Relaxed structures: YbPtSb

One point defect at a time was put into YbPtSb: Pt vacancy; Yb interstitial; N interstitial. The perfect cell has 24 atoms. Its lattice was held, and the atoms relaxed.

A neutral Pt vacancy in YbPtSb (F-43m), 24-atom cell, relaxed in r2SCAN:
{"group": "F-43m", "cell": {"a": 13.143}, "sites": [["Pt", "4c", 0.25, 0.25, 0.25], ["Pt", "24f", 0, 0, 0.255], ["Sb", "16e", 0.1203, 0.1203, 0.8797], ["Sb", "16e", 0.121, 0.121, 0.379], ["Yb", "16e", 0.1259, 0.1259, 0.1259], ["Yb", "16e", 0.1359, 0.1359, 0.6359]]}

A neutral Pt vacancy in YbPtSb (F-43m), 24-atom cell, relaxed in PBEsol:
{"group": "F-43m", "cell": {"a": 13.043}, "sites": [["Pt", "4c", 0.25, 0.25, 0.25], ["Pt", "24f", 0, 0, 0.2544], ["Sb", "16e", 0.1199, 0.1199, 0.8801], ["Sb", "16e", 0.1212, 0.1212, 0.3788], ["Yb", "16e", 0.1261, 0.1261, 0.1261], ["Yb", "16e", 0.1365, 0.1365, 0.6365]]}

A neutral Yb interstitial in YbPtSb (F-43m), 24-atom cell, relaxed in r2SCAN:
{"group": "F-43m", "cell": {"a": 13.143}, "sites": [["Pt", "4c", 0.25, 0.25, 0.25], ["Pt", "4d", 0.25, 0.25, 0.75], ["Pt", "24f", 0, 0, 0.2423], ["Sb", "16e", 0.1226, 0.1226, 0.3774], ["Sb", "16e", 0.1303, 0.1303, 0.8697], ["Yb", "4a", 0, 0, 0], ["Yb", "16e", 0.1224, 0.1224, 0.6224], ["Yb", "16e", 0.132, 0.132, 0.132]]}

A neutral Yb interstitial in YbPtSb (F-43m), 24-atom cell, relaxed in PBEsol:
{"group": "F-43m", "cell": {"a": 13.043}, "sites": [["Pt", "4c", 0.25, 0.25, 0.25], ["Pt", "4d", 0.25, 0.25, 0.75], ["Pt", "24f", 0, 0, 0.2433], ["Sb", "16e", 0.1226, 0.1226, 0.3774], ["Sb", "16e", 0.1302, 0.1302, 0.8698], ["Yb", "4a", 0, 0, 0], ["Yb", "16e", 0.1226, 0.1226, 0.6226], ["Yb", "16e", 0.1317, 0.1317, 0.1317]]}

A neutral N interstitial in YbPtSb (F-43m), 24-atom cell, relaxed in r2SCAN:
25
Lattice="0 6.5717 6.5717 6.5717 0 6.5717 6.5717 6.5717 0" pbc="T T T"
Sb 3.418 3.55 2.999
Sb 6.343 6.474 3.23
Yb 3.11 0.189 3.28
Yb 0.058 3.242 3.28
Yb 6.56 3.277 3.29
N 2.01 2.141 3.436
Pt 4.765 4.896 4.869
Pt 8.13 8.262 5.362
Yb 9.767 3.327 6.445
Sb 6.479 3.306 6.563
Yb 6.394 6.525 6.552
Sb 3.174 6.611 6.563
Sb 9.815 6.597 6.598
Yb 13.049 6.608 6.557
Sb 6.465 9.946 6.598
Yb 9.808 9.94 6.682
Pt 8.138 4.991 8.152
Pt 4.859 8.269 8.152
Pt 11.444 8.25 8.254
Pt 8.119 11.575 8.254
Sb 6.464 6.596 9.834
Yb 9.717 6.692 9.862
Sb 9.818 9.949 9.851
Pt 11.431 11.562 11.399
Pt 8.102 8.234 11.517

A neutral N interstitial in YbPtSb (F-43m), 24-atom cell, relaxed in PBEsol:
25
Lattice="0 6.5215 6.5215 6.5215 0 6.5215 6.5215 6.5215 0" pbc="T T T"
Sb 3.392 3.522 2.984
Sb 6.315 6.445 3.226
Yb 3.103 0.175 3.252
Yb 0.045 3.234 3.252
Yb 6.506 3.262 3.268
N 1.96 2.091 3.352
Pt 4.736 4.867 4.852
Pt 8.049 8.18 5.274
Yb 9.694 3.302 6.407
Sb 6.429 3.283 6.515
Yb 6.348 6.478 6.517
Sb 9.74 6.548 6.547
Sb 3.153 6.559 6.515
Yb 12.953 6.562 6.515
Sb 6.417 9.871 6.547
Yb 9.718 9.848 6.617
Pt 8.075 4.957 8.095
Pt 4.826 8.205 8.095
Pt 11.352 8.195 8.189
Pt 8.065 11.482 8.189
Sb 6.423 6.554 9.767
Yb 9.653 6.636 9.789
Sb 9.737 9.868 9.779
Pt 11.346 11.477 11.326
Pt 8.046 8.176 11.425
